Relaxed structures: InAl2As3

In InAl2As3, one As atom in 12 (site 6 of 6) was replaced by C or P. All runs used one cell of 24 atoms, in which the atoms and the lattice relaxed.

C substituting for As (site 6 of 6) in InAl2As3 (P1), 1 in 12, relaxed in r2SCAN (VASP):
24
Lattice="-0.0154 -8.0802 0.0136 -2.3445 -4.0556 6.6016 -8.2266 2.0156 -6.6166" pbc="T T T"
In -5.976 -5.804 -3.197
In -6.002 -2.295 -3.21
In -9.06 -4.047 -3.148
As -3.496 -2.034 -2.465
As -7.022 -8.079 -2.387
As -3.445 -6.039 -2.433
C -7.034 -4.046 -2.315
Al -7.042 -4.053 -0.329
Al -7.081 -8.099 0.032
Al -10.562 -6.113 -0.005
Al -3.509 -6.06 0.033
Al -3.528 -2.039 -0.013
As -8.226 -6.038 0.727
As -8.223 -2.068 0.716
As -1.177 -2.022 0.717
As -4.711 -8.087 0.825
As -1.163 -6.063 0.834
As -4.758 -4.048 0.751
Al -4.786 -4.071 3.223
Al -4.695 -8.08 3.291
In -1.19 -2.049 3.32
As -2.505 -4.119 4.15
As -2.439 -8.018 4.189
Al -2.353 -12.117 6.597

C substituting for As (site 6 of 6) in InAl2As3 (P1), 1 in 12, relaxed in PBEsol (VASP):
24
Lattice="-0.0123 -8.0719 0.0005 -2.3401 -4.0399 6.5833 -8.2245 2.006 -6.604" pbc="T T T"
In -5.971 -5.795 -3.198
In -6 -2.297 -3.209
In -9.044 -4.043 -3.149
As -3.502 -2.036 -2.467
As -7.01 -8.077 -2.407
As -3.446 -6.037 -2.44
C -7.025 -4.047 -2.337
Al -7.037 -4.046 -0.35
Al -10.566 -10.082 -0.035
Al -7.083 -8.084 0.019
Al -10.55 -6.1 -0.013
Al -3.505 -6.05 0.026
Al -3.525 -2.033 -0.013
As -8.215 -6.02 0.724
As -4.761 -4.042 0.734
As -8.214 -2.073 0.718
As -1.176 -2.019 0.721
As -4.713 -8.077 0.804
As -1.163 -6.056 0.833
Al -4.783 -4.058 3.204
In -1.2 -10.111 3.323
Al -4.688 -8.06 3.269
As -2.498 -4.121 4.131
As -2.428 -7.997 4.164

P substituting for As (site 6 of 6) in InAl2As3 (P1), 1 in 12, relaxed in r2SCAN (VASP):
24
Lattice="0.0003 -8.2014 0.0006 -2.3695 -4.1011 6.699 -8.2848 2.0512 -6.6957" pbc="T T T"
In -5.901 -2.085 -3.352
In -5.892 -6.114 -3.349
In -9.439 -4.098 -3.318
As -3.431 -6.144 -2.469
As -3.446 -2.055 -2.475
As -7.091 -8.2 -2.392
P -7.085 -4.101 -2.387
Al -7.091 -8.202 0.032
Al -3.546 -6.151 0.014
Al -7.089 -4.101 -0.024
Al -3.551 -2.051 0.004
As -8.3 -6.149 0.716
As -8.301 -2.053 0.716
As -1.182 -2.051 0.736
As -1.174 -6.151 0.756
As -4.738 -4.101 0.837
As -4.728 -8.202 0.852
Al -4.734 -8.196 3.349
Al -4.758 -4.105 3.338
In -1.219 -10.254 3.351
As -2.501 -4.112 4.244
As -2.484 -8.191 4.251
Al -2.389 -8.205 6.68
Al -2.392 -4.099 6.677

P substituting for As (site 6 of 6) in InAl2As3 (P1), 1 in 12, relaxed in PBEsol (VASP):
24
Lattice="0.0007 -8.201 0.0011 -2.3666 -4.1012 6.6922 -8.2773 2.0518 -6.6894" pbc="T T T"
In -5.886 -6.113 -3.345
In -9.426 -4.097 -3.311
In -5.898 -2.086 -3.349
As -3.428 -6.143 -2.467
As -3.446 -2.054 -2.473
As -7.084 -8.199 -2.396
P -7.076 -4.1 -2.392
Al -7.083 -8.201 0.033
Al -3.543 -6.15 0.016
Al -7.082 -4.1 -0.027
Al -0.019 -4.104 -0.014
Al -3.549 -2.051 0.005
Al -0.022 0.003 -0.018
As -8.29 -6.147 0.718
As -8.291 -2.053 0.718
As -1.181 -2.051 0.74
As -4.722 -8.201 0.848
As -1.173 -6.151 0.763
As -4.734 -4.1 0.832
In -1.218 -10.255 3.35
Al -4.732 -8.194 3.342
Al -4.756 -4.105 3.33
As -2.478 -8.189 4.245
As -2.496 -4.113 4.238
